Relaxed structures: PuReB2

One point defect at a time was put into PuReB2: B vacancy; Re vacancy; Re-on-Pu antisite. The perfect cell has 32 atoms. In each cell the atoms and the lattice relaxed.

PuReB2 (Pnma), spin-polarized, relaxed in PBEsol:
{"group": "Pnma", "cell": {"a": 5.658, "b": 5.323, "c": 6.441}, "sites": [["B", "8d", 0.1357, 0.0778, 0.9637], ["Pu", "4c", 0.0022, 0.75, 0.6668], ["Re", "4c", 0.1861, 0.75, 0.1861]]}

A neutral B vacancy in PuReB2 (Pnma), 32-atom cell, spin-polarized, relaxed in PBEsol:
31
Lattice="-5.5511 5.3748 0.0039 5.5505 5.3735 0.029 -0.0145 5.3543 -6.4043" pbc="T T T"
B -4.815 10.292 -6.188
B 0.746 10.328 -6.16
B 0.73 13.813 -6.174
B 0.771 8.444 -6.148
Pu 2.734 12.097 -5.293
Re -1.021 9.355 -5.206
Re 4.486 9.38 -5.21
Pu -2.829 12.041 -5.229
Re -3.826 9.319 -4.42
Re 1.746 9.437 -4.372
Pu 0.201 6.642 -4.257
Pu -0.061 12.076 -4.231
B -2.018 10.276 -3.462
B -1.979 4.99 -3.448
B -2.022 8.444 -3.436
B 3.536 8.48 -3.406
B -3.55 7.609 -2.963
B 2.009 7.813 -2.874
B 2.008 11.158 -2.944
Pu -0.006 4.007 -2.098
Pu -0.057 9.413 -2.091
Re -1.716 6.711 -2.02
Re 3.696 6.698 -1.997
Re -4.512 6.7 -1.163
Re 1.07 6.75 -1.182
Pu 2.727 4.046 -1.117
Pu -2.745 4.083 -1.062
B -0.768 2.238 -0.226
B -0.764 5.794 -0.21
B 4.769 5.794 -0.193
B -0.797 7.632 -0.207

A neutral Re vacancy in PuReB2 (Pnma), 32-atom cell, spin-polarized, relaxed in PBEsol:
31
Lattice="-5.5877 5.3122 0.121 5.5877 5.3122 -0.121 0.1348 5.3122 -6.4423" pbc="T T T"
B 0.862 8.298 -6.177
B 0.814 10.11 -6.133
B -4.725 10.295 -6.056
B 0.814 13.794 -6.133
Pu 2.664 11.952 -5.588
Re 4.615 9.366 -5.342
Pu -2.494 11.952 -5.301
Re -0.972 9.226 -5.221
Re 1.858 9.259 -4.446
Re -3.73 9.333 -4.325
Pu 0.03 11.952 -4.293
Pu 0.055 6.64 -4.247
B 3.708 8.43 -3.509
B -1.95 4.933 -3.392
B -1.95 8.347 -3.392
B -1.88 10.162 -3.388
B 2.202 5.766 -3.104
B 2.202 7.515 -3.104
B 2.059 11.043 -3.071
B -3.528 7.55 -2.95
Re 3.984 6.64 -2.191
Pu 0.184 4.115 -2.075
Pu 0.184 9.165 -2.075
Re -1.741 6.64 -1.936
Pu 2.63 4.031 -1.195
Pu -2.958 3.937 -1.074
Re -4.518 6.64 -1.094
B 4.777 5.732 -0.337
B -0.811 2.236 -0.216
B -0.646 5.733 -0.244
B -0.646 7.547 -0.244

A neutral Re-on-Pu antisite in PuReB2 (Pnma), 32-atom cell, spin-polarized, relaxed in PBEsol:
32
Lattice="-5.6052 5.3306 0.1159 5.6052 5.3306 -0.1159 0.1278 5.3306 -6.3614" pbc="T T T"
B 0.893 8.344 -6.088
B 0.874 10.268 -6.119
B 0.874 13.719 -6.119
B -4.712 10.313 -5.973
Pu 2.955 11.994 -5.327
Re 4.679 9.378 -5.244
Pu -2.5 11.994 -5.183
Re -0.926 9.28 -5.128
Re 0.406 6.663 -4.557
Re 1.843 9.308 -4.379
Re -3.762 9.349 -4.263
Pu -0.042 11.994 -4.262
B 3.642 8.41 -3.439
B -1.975 4.886 -3.332
B -1.975 8.441 -3.332
B -1.963 10.247 -3.323
B 2.009 5.757 -3.029
B 2.009 7.569 -3.029
B 2.073 11.096 -3.034
B -3.532 7.561 -2.918
Pu 0.103 3.982 -2.107
Pu 0.103 9.344 -2.107
Re -1.664 6.663 -2.039
Re 3.817 6.663 -2.04
Re 0.996 6.663 -1.207
Pu 2.705 3.977 -1.143
Re -4.513 6.663 -1.077
Pu -2.9 4.019 -1.027
B -0.789 5.671 -0.253
B 4.854 5.764 -0.284
B -0.789 7.656 -0.253
B -0.751 2.232 -0.168
